Monoclinic Cd2Hg2ZnSe5 from first principles

This crystal was derived from Cd2Hg2ZnS5 (Cm; itself made from CdS by substitution) by replacing S by Se.

r2SCAN: meta-GGA DFT (our DFT code), gave the structure
HSE06: hybrid DFT (our DFT code), relaxed for itself
PBEsol: plane-wave DFT (our DFT code), relaxed for itself

Computing times, on virtual CPUs of a shared AMD EPYC server
Method | k-points | One run
r2SCAN (our DFT code) | 6×6×6 | 3.3 min on 2 CPUs
PBEsol (our DFT code) | 6×6×6 | 2.7 min on 1 CPU
revPBE0 (our DFT code) | 4×4×4 | 95 s on 4 CPUs
HSE06 (our DFT code) | 4×4×4 | 86 s on 4 CPUs
One run is the wall time to compute the 10-atom cell from scratch, at fixed geometry with those k-points, plus any analysis of its bands, orbitals and charges, which differs between methods. Semilocal runs correct the energies, forces and stresses of revPBE0 (our DFT code) and HSE06 (our DFT code) for a coarse k-mesh, and a single run's time leaves them out.

Spin-orbit coupling is left out of the properties listed below, though the crystal holds Hg. The HSE06 k-mesh is coarse, which can put its gap about 0.05 eV off.

The crystal is monoclinic (Cm). Its primitive cell in JSON:
{"lattice_angstrom": [[0.0, -4.2717, 0.0], [-7.0933, 2.1359, -0.0124], [-1.9505, 2.1359, -9.1638]], "species": ["Se", "Se", "Se", "Se", "Se", "Zn", "Cd", "Cd", "Hg", "Hg"], "fractional": [[0.8022, 0.1577, 0.4467], [0.387, 0.9268, 0.8471], [0.0037, 0.7525, 0.2549], [0.6138, 0.5571, 0.6704], [0.1923, 0.3555, 0.0291], [0.1995, 0.5989, 0.8002], [0.9941, 0.9917, 0.9966], [0.6039, 0.7967, 0.4112], [0.7965, 0.4043, 0.1887], [0.4069, 0.2088, 0.605]]}

Method | Band gap (eV) | Formation energy (eV/atom) | Volume per atom (Å³) | Bulk modulus (GPa)
r2SCAN | 0.37 | −0.566 | 27.76 | n/a
HSE06 | 0.84 | −0.600 | 27.90 | n/a
PBEsol | 0.00 | −0.435 | 27.12 | 54

In r2SCAN the valence edge is mainly Se p; the conduction edge is mainly Hg s, Cd s and Se s. revPBE0 typically makes a semiconductor's gap 0.6 eV too wide. The hybrid revPBE0 in our DFT code disagrees on the band gap, giving 1.48 eV. VdW-DF2 in the program VASP disagrees on the volume per atom, giving 31.55 Å³.

At 0 K, r2SCAN finds no imaginary vibration at the zone centre.